Relaxed structures: ZrTiSi2

One point defect at a time was put into ZrTiSi2: Ti vacancy; Si interstitial. The perfect cell has 32 atoms. Its lattice was held, and the atoms relaxed.

A neutral Ti vacancy in ZrTiSi2 (Pmn21), 32-atom cell, relaxed in PBE (VASP):
31
Lattice="0 6.7713 5.183 0 -6.7713 5.183 7.4553 0 5.183" pbc="T T T"
Zr 0.009 0.5 1.932
Si 0.002 -2.069 3.326
Si 0.018 -5.272 4.448
Si 0.041 1.593 4.422
Si 3.687 1.593 4.422
Zr 1.864 -0.503 4.542
Zr 5.603 -0.503 4.546
Ti 3.75 -2.878 5.803
Si 1.864 -4.657 5.937
Si 1.864 2.141 5.918
Si 5.587 2.066 5.906
Ti 3.762 3.897 5.874
Si 1.864 -1.558 7.038
Si 1.864 5.265 7.043
Si 5.567 -1.498 7.076
Zr 0.025 0.511 7.11
Zr 3.703 0.511 7.11
Ti 5.617 -3.888 8.426
Ti 1.864 2.881 8.436
Ti 5.566 2.883 8.426
Si 0.051 -2.201 8.49
Si 3.677 -2.201 8.49
Si 3.726 4.702 8.509
Si 3.71 1.499 9.631
Zr 1.864 -0.514 9.711
Zr 5.58 -0.503 9.729
Ti 7.433 -2.878 10.986
Si 5.596 2.066 11.089
Ti 7.42 3.897 11.057
Si 5.616 -1.498 12.259
Zr 3.719 0.5 12.298

A neutral Si interstitial in ZrTiSi2 (Pmn21), 32-atom cell, relaxed in PBE (VASP):
33
Lattice="0 6.7713 5.183 0 -6.7713 5.183 7.4553 0 5.183" pbc="T T T"
Si 0.039 1.417 4.513
Si 3.73 1.451 4.453
Zr 1.864 -0.555 4.565
Zr 5.595 -0.555 4.565
Ti 3.73 -2.948 5.839
Si 1.902 2.054 5.942
Si 5.557 2.054 5.942
Ti 0.047 3.837 5.852
Si 1.849 -4.726 5.952
Si 1.821 -1.612 7.031
Si 5.639 -1.612 7.031
Zr 3.73 0.21 7.138
Si 1.829 5.283 7.069
Zr 0.016 0.475 7.156
Zr 7.444 0.475 7.156
Si 3.73 2.653 7.492
Si 3.73 -2.155 8.419
Ti 1.862 -3.934 8.479
Ti 5.598 -3.934 8.479
Si 0.053 -2.066 8.544
Si 7.407 -2.066 8.544
Ti 1.614 2.886 8.535
Ti 5.846 2.886 8.535
Si 3.73 4.706 8.562
Si 3.73 1.482 9.646
Si 7.421 -5.355 9.696
Zr 1.885 -0.534 9.721
Zr 5.574 -0.534 9.721
Ti 3.73 -2.674 10.836
Ti 7.413 -2.935 11.035
Si 5.611 2.045 11.135
Si 5.631 -1.488 12.252
Zr 3.73 0.466 12.33
